Computed properties of Sr2ZrHfO6 (Amm2)

This crystal was derived from Sr2ZrTiO6 (Cm; itself made from BaTiO3 by substitution) by replacing Ti by Hf.

How was it computed?
We optimised the atoms and lattice with plane-wave PBEsol in VASP, keeping the symmetry. We then ran r2SCAN (VASP) on the result. For comparison we relaxed it with the machine-learned potential MACE-MPA-0.

Computing times, on virtual CPUs of a shared server
Method | k-points | One run
PBEsol (VASP) | 8×8×4 | 2.3 min on 2 CPUs
r2SCAN (VASP) | 8×8×4 | 10 min on 2 CPUs
MACE-MPA-0 | n/a | under 1 s on 1 CPU
One run is the wall time to compute the 10-atom cell from scratch, at fixed geometry with those k-points, plus any analysis of its bands, orbitals and charges, which differs between methods.

A machine-learned potential finds that this structure, once disturbed, distorts and gains at least 40 meV per atom.

Where are the atoms?
The crystal is orthorhombic (Amm2). Its primitive cell in POSCAR format:
Sr2ZrHfO6
1.0
2.9243 -2.9052 0.006
2.9243 2.9052 0.006
-0.0169 0 8.2215
O Hf Sr Zr
6 1 2 1
Direct
0.0099 0.5304 0.2471
0.5304 0.0099 0.2471
0.5207 0.5207 0.4988
0.0069 0.5185 0.7471
0.5185 0.0069 0.7471
0.5207 0.5207 0.9954
0.4993 0.4993 0.7471
0.9752 0.9752 0.9954
0.9752 0.9752 0.4988
0.501 0.501 0.2471

What does the calculation predict?
Property | PBEsol | MACE-MPA-0 | r2SCAN
Band gap (eV) | 3.54 | n/a | 4.18
Formation energy (eV/atom) | −3.418 | −3.437 | n/a
Volume per atom (Å³) | 13.97 | 14.55 | n/a
Harmonic-mean electron mass (m_e) | 0.665 | n/a | n/a

In PBEsol the gap is indirect; the valence edge is mainly O p; the conduction edge is mainly Zr d and Hf d.

What is known of its stability?
At 0 K, MACE-MPA-0 finds it unstable against strain.